Relaxed structures: Fe2CoPdNi2

Films of Fe2CoPdNi2 with (100) faces were cut to different thicknesses. Each has the bulk's composition, and bare surfaces. Indices refer to the conventional cell of the ordered crystal (C2/m). The in-plane lattice was held at the bulk's, and all atoms relaxed.

Fe2CoPdNi2 (C2/m), spin-polarized, relaxed in r2SCAN:
{"group": "C2/m", "cell": {"a": 8.274, "b": 2.638, "c": 7.102, "beta": 112.13}, "sites": [["Co", "2d", 0, 0.5, 0.5], ["Fe", "4i", 0.1635, 0, 0.3358], ["Ni", "4i", 0.167, 0, 0.8169], ["Pd", "2b", 0, 0.5, 0]]}

The (100) surface of Fe2CoPdNi2 (C2/m), 3.8 Å film, spin-polarized, relaxed in PBEsol:
6
Lattice="7.1701 0 0 0 2.5562 0 0 0 15.5542" pbc="T T F"
Fe 3.669 1.278 6.628
Ni 6.95 1.278 6.632
Pd 1.706 0 7.777
Co 5.291 0 7.777
Ni 3.632 1.278 8.922
Fe 6.914 1.278 8.926

The (100) surface of Fe2CoPdNi2 (C2/m), 3.8 Å film, spin-polarized, relaxed in r2SCAN:
6
Lattice="7.1022 0 0 0 2.6379 0 0 0 15.5542" pbc="T T F"
Fe 3.645 1.319 6.623
Ni 6.874 1.319 6.621
Pd 1.69 0 7.777
Co 5.241 0 7.777
Ni 3.609 1.319 8.933
Fe 6.837 1.319 8.931

The (100) surface of Fe2CoPdNi2 (C2/m), 7.5 Å film, spin-polarized, relaxed in PBEsol:
12
Lattice="7.1701 0 0 0 2.5562 0 0 0 19.3196" pbc="T T F"
Fe 3.801 1.278 6.696
Ni 6.774 1.278 6.657
Pd 1.699 0 7.473
Co 5.279 0 7.963
Fe 7.126 1.278 9.005
Ni 3.442 1.278 9.06
Ni 1.677 0 10.259
Fe 5.163 0 10.315
Co 7.009 1.278 11.357
Pd 3.419 1.278 11.847
Fe 1.318 0 12.624
Ni 5.515 0 12.662

The (100) surface of Fe2CoPdNi2 (C2/m), 7.5 Å film, spin-polarized, relaxed in r2SCAN:
12
Lattice="7.1022 0 0 0 2.6379 0 0 0 19.3196" pbc="T T F"
Ni 6.674 1.319 6.593
Fe 3.862 1.319 6.679
Pd 1.699 0 7.353
Co 5.289 0 8.006
Fe 0.035 1.319 8.977
Ni 3.379 1.319 9.031
Ni 1.691 0 10.288
Fe 5.035 0 10.343
Co 6.884 1.319 11.314
Pd 3.371 1.319 11.966
Fe 1.208 0 12.64
Ni 5.499 0 12.727

The (100) surface of Fe2CoPdNi2 (C2/m), 11.3 Å film, spin-polarized, relaxed in PBEsol:
18
Lattice="7.1701 0 0 0 2.5562 0 0 0 23.0849" pbc="T T F"
Fe 3.786 1.278 6.669
Ni 6.778 1.278 6.683
Pd 1.689 0 7.481
Co 5.255 0 7.945
Ni 3.422 1.278 9.018
Fe 7.105 1.278 9.041
Ni 1.569 0 10.264
Fe 5.267 0 10.305
Pd 3.413 1.278 11.542
Co 6.998 1.278 11.542
Fe 1.558 0 12.78
Ni 5.256 0 12.821
Fe 6.891 1.278 14.044
Ni 3.403 1.278 14.067
Co 1.57 0 15.14
Pd 5.136 0 15.604
Ni 0.047 1.278 16.402
Fe 3.039 1.278 16.416

The (100) surface of Fe2CoPdNi2 (C2/m), 11.3 Å film, spin-polarized, relaxed in r2SCAN:
18
Lattice="7.1022 0 0 0 2.6379 0 0 0 23.0849" pbc="T T F"
Fe 3.869 1.319 6.641
Ni 6.723 1.319 6.592
Pd 1.723 0 7.37
Co 5.306 0 7.962
Fe 0.029 1.319 8.98
Ni 3.412 1.319 8.986
Ni 1.586 0 10.227
Fe 5.236 0 10.313
Pd 3.38 1.319 11.542
Co 6.931 1.319 11.542
Fe 1.524 0 12.772
Ni 5.174 0 12.858
Ni 3.349 1.319 14.099
Fe 6.731 1.319 14.105
Co 1.455 0 15.123
Pd 5.038 0 15.715
Fe 2.892 1.319 16.444
Ni 0.037 1.319 16.492

The (100) surface of Fe2CoPdNi2 (C2/m), 15.1 Å film, spin-polarized, relaxed in PBEsol:
24
Lattice="7.1701 0 0 0 2.5562 0 0 0 26.8503" pbc="T T F"
Fe 3.788 1.278 6.665
Ni 6.793 1.278 6.677
Pd 1.697 0 7.486
Co 5.264 0 7.929
Ni 3.433 1.278 9.02
Fe 7.113 1.278 9.04
Ni 1.584 0 10.27
Fe 5.262 0 10.288
Co 7.01 1.278 11.522
Pd 3.417 1.278 11.556
Fe 1.55 0 12.804
Ni 5.295 0 12.771
Fe 6.981 1.278 14.046
Ni 3.236 1.278 14.08
Co 1.521 0 15.328
Pd 5.114 0 15.294
Fe 3.269 1.278 16.563
Ni 6.947 1.278 16.58
Fe 1.419 0 17.811
Ni 5.099 0 17.83
Co 3.268 1.278 18.922
Pd 6.834 1.278 19.364
Ni 1.739 0 20.174
Fe 4.743 0 20.186

The (100) surface of Fe2CoPdNi2 (C2/m), 15.1 Å film, spin-polarized, relaxed in r2SCAN:
24
Lattice="7.1022 0 0 0 2.6379 0 0 0 26.8503" pbc="T T F"
Fe 3.933 1.319 6.613
Ni 6.814 1.319 6.556
Pd 1.8 0 7.347
Co 5.387 0 7.912
Fe 0.108 1.319 8.949
Ni 3.491 1.319 8.959
Ni 1.675 0 10.202
Fe 5.292 0 10.261
Pd 3.453 1.319 11.535
Co 6.99 1.319 11.473
Fe 1.55 0 12.744
Ni 5.307 0 12.784
Ni 3.143 1.319 14.067
Fe 6.9 1.319 14.106
Pd 4.997 0 15.315
Co 1.461 0 15.377
Fe 3.158 1.319 16.589
Ni 6.776 1.319 16.648
Fe 1.241 0 17.901
Ni 4.959 0 17.892
Co 3.064 1.319 18.939
Pd 6.651 1.319 19.504
Fe 4.517 0 20.237
Ni 1.636 0 20.294
